Computed properties of LiScPdNi (F-43m)

This crystal was modelled from MgScPdNi (F-43m) by replacing Mg by Li.

Method
The geometry is from PBEsol (VASP, 520 eV cutoff) under symmetry constraints. Values from the hybrid HSE06 (VASP), the machine-learned potential PET-OMat-S and r2SCAN (VASP) follow a separate relaxation.

Computing times, on virtual CPUs of a shared Intel Xeon server
Method | k-points | One run
PBEsol (VASP) | 10×10×10 | 28 s on 1 CPU
r2SCAN (VASP) | 10×10×10 | 2.5 min on 1 CPU
r2SCAN-L (VASP) | 10×10×10 | 2.9 min on 1 CPU
HSE06 (VASP) | 8×8×8 | 5 min on 16 CPUs
RPA@r2SCAN (VASP) | n/a | 46 min on 16 CPUs
PET-OMat-S | n/a | under 1 s on 1 CPU
One run is the wall time to compute the 4-atom cell from scratch, at fixed geometry with those k-points, plus any analysis of its bands, orbitals and charges, which differs between methods. HSE06 (VASP) takes its exact exchange from every second k-point along each axis. The RPA's time for a cell covers about twenty starts of its program, on the primitive cell and several k-meshes, which count as one run.

The properties listed below are for a state with no moment on Ni. The Fermi velocity is from interpolated bands, which at times puts it 10 to 20% too low. HSE06 tends to make a metal's bands too wide and its moments too large, so a GGA is often nearer to measurement. The density of states is a broadened average over interpolated bands, and can be 20% or more from the value at the Fermi level itself.

Properties
Property | Method and value
Formation energy (eV/atom) | PBEsol gives −0.430, HSE06 gives −0.525, PET-OMat-S gives −0.463, r2SCAN gives −0.440
Volume per atom (Å³) | PBEsol gives 14.38, HSE06 gives 14.84, PET-OMat-S gives 15.00, r2SCAN gives 14.73
Density of states at E_F (states/eV per atom) | PBEsol gives 0.52, HSE06 gives 0.37, r2SCAN gives 0.50
Highest phonon at Γ (cm⁻¹) | PBEsol gives 398, PET-OMat-S gives 382
Mean Fermi velocity (10⁵ m/s) | PBEsol gives 4.7, HSE06 gives 7.1, r2SCAN gives 5.0

It has no band gap in PBEsol. It has none in HSE06 either.

Stability
At 0 K, PBEsol finds it unstable against strain. The RPA's numerical error is about 5 meV per atom in a crystal with a clear gap and 15 in one without, or at times three times that, so it doesn't resolve smaller differences. Its formation energies count from magnetic elements whose own energies can be 0.1 to 0.2 eV per atom off. In RPA@r2SCAN (VASP), at the PBEsol geometry and so with some strain energy, this crystal's formation energy from the elements is −0.439 eV/atom.

Structure
Cubic, F-43m (No. 216), with a = 6.128 Å
Li 4b (0, 0, 1/2)
Sc 4a (0, 0, 0)
Ni 4c (1/4, 1/4, 1/4)
Pd 4d (1/4, 1/4, 3/4)